Crystal record: ErVPdGa3 (Cmcm)

The starting structure is that of YNiGa4 (Cmcm), with Y replaced by Er, the Ga on one of its sites replaced by V, and Ni replaced by Pd.

VASP relaxed the atoms and the lattice in PBE, with PBE PAW potentials (V_pv, Ga_d, Pd, Er_3), a 520 eV cutoff, Gaussian smearing of 0.1 eV and 6×4×2 k-points along the computed cell's own vectors. The spins are collinear and spin–orbit coupling is left out, so no moment has an orbital part. An atom's moment is the part within a sphere round it, so the atoms' moments needn't add up to the cell's. In a test, such moments on V to Ni lay typically 0.2 to 0.4 μB from measured ordered moments. In a test, a search of spin orders like the one below ended with antiparallel spins for three in four known antiferromagnets, and with parallel ones for seven in eight ferromagnets.

Computing times, on virtual CPUs of a shared server
Method | k-points | Work | Runs | Total CPU time
PBE (VASP) | 6×4×2 | 1 cell of 24 atoms, relaxed | 9 | 12 h
A total includes any relaxation, mostly from another method's geometry, and further runs for band edges, spin states, other properties or references, whose cells and meshes can differ.

The 4f electrons of Er are frozen in the core, as in Er³⁺, so no computed moment includes theirs. By Hund's rules the free ion has 9 μB, from spin and orbit together, and a crystal's field can lower that. The PBE formation energy is against the pure elements, each relaxed by the same method, and has no fitted corrections. In a test on known compounds, such values lay typically 0.05 eV per atom from measured enthalpies, and over 0.18 in one case of ten. It doesn't show whether the crystal is stable against other compounds.

The crystal is orthorhombic (Cmcm). Its 24-atom cell in POSCAR format:
ErVPdGa3
1.0
4.2073 0 0
0 0 6.3758
0 -15.8501 0
V Ga Pd Er
4 12 4 4
Direct
0.5 0.75 0.5631
0.5 0.25 0.4369
0 0.75 0.0631
0 0.25 0.9369
0.5 0 0
0.5 0.5 0
0.5 0.9446 0.1677
0.5 0.0554 0.8323
0.5 0.5554 0.1677
0.5 0.4446 0.8323
0 0 0.5
0 0.5 0.5
0 0.9446 0.6677
0 0.0554 0.3323
0 0.5554 0.6677
0 0.4446 0.3323
0.5 0.75 0.7313
0.5 0.25 0.2687
0 0.75 0.2313
0 0.25 0.7687
0.5 0.75 0.3745
0.5 0.25 0.6255
0 0.75 0.8745
0 0.25 0.1255

Spin moments in μB, without the 4f electrons of Er, in the same order of atoms:
PBE: 1.85 1.85 −1.85 −1.85 0.06 0.06 0.00 0.00 0.00 0.00 −0.06 −0.06 0.00 0.00 0.00 0.00 0.04 0.04 −0.04 −0.04 0.15 0.15 −0.15 −0.15

Property | Method and value
Net spin moment of the 24-atom cell, without the 4f electrons of Er | PBE gives 0.00 μB
Formation energy | PBE gives −0.415 eV/atom
Volume | PBE gives 17.72 Å³ per atom

In PBE the state given has antiparallel spins that cancel, and no gap or one of under 0.1 eV. Its spins started with sizes of 2.5 μB on V. The cell was doubled to hold this order. The crystal was first relaxed from a start with parallel spins, and two other patterns of signs were then tried at that geometry. The lower lay 34 meV per atom of V below the first state, so it was relaxed in its turn and is the one given. The first had parallel spins, with a net moment of 7.77 μB for this cell. An order that wasn't tried may lie lower. The relaxation kept the symmetry of the atoms and their starting spins. Any distortions of under 0.02 Å were then averaged out.